VCo5Ga6 (Immm)

VCo5Ga6 was derived from FeCo5Ga6 (Immm) by replacing Fe by V.

Method
We optimised the atoms and lattice with plane-wave r2SCAN in VASP, keeping the symmetry. We then ran SOGGA (VASP) on the result. For comparison we relaxed it with PBEsol (GPAW) and the machine-learned potential PET-OMat-S.

Computing times, on virtual CPUs of a shared Intel Xeon server
Method | k-points | One run
r2SCAN (VASP) | 9×9×9 | not given
PBEsol (GPAW) | 9×9×9 | 16 min on 8 CPUs
SOGGA (VASP) | 9×9×9 | not given
PET-OMat-S | n/a | under 1 s on 1 CPU
One run is the wall time to compute the 12-atom cell from scratch, at fixed geometry with those k-points, plus any analysis of its bands, orbitals and charges, which differs between methods.

r2SCAN tends to overstate a metal's moments. SOGGA is a GGA for solids, which keeps the gradient expansion to second order. The density of states is a broadened average over interpolated bands, and can be 20% or more from the value at the Fermi level itself. The spins were started parallel, and another order may lie lower.

Properties
Formation energy (eV/atom): r2SCAN gives −0.186, PBEsol gives −0.258, PET-OMat-S gives −0.207
Spin moment per atom (μB): r2SCAN gives 0.39, PBEsol gives 0.25, SOGGA gives 0.26
Volume per atom (Å³): r2SCAN gives 12.11, PBEsol gives 12.06, PET-OMat-S gives 12.44
Bulk modulus (GPa): PET-OMat-S gives 158
Density of states within 0.4 eV of E_F (states/eV per atom): r2SCAN gives 0.47, PBEsol gives 0.65, SOGGA gives 0.67

It has no band gap in r2SCAN, and the states at the Fermi level are mainly Co d.

Stability
At 0 K, PET-OMat-S finds no imaginary vibration in a supercell of 48 atoms.

Structure
data_VCo5Ga6
_symmetry_space_group_name_H-M 'Immm'
_symmetry_Int_Tables_number 71
_cell_length_a 4.073
_cell_length_b 5.845
_cell_length_c 12.213
_cell_angle_alpha 90
_cell_angle_beta 90
_cell_angle_gamma 90
loop_
_atom_site_label
_atom_site_fract_x
_atom_site_fract_y
_atom_site_fract_z
V1 0 0 0
Co1 0 0.5 0
Co2 0 0 0.3306
Co3 0.5 0 0.1615
Ga1 0 0.2337 0.5
Ga2 0 0.258 0.1711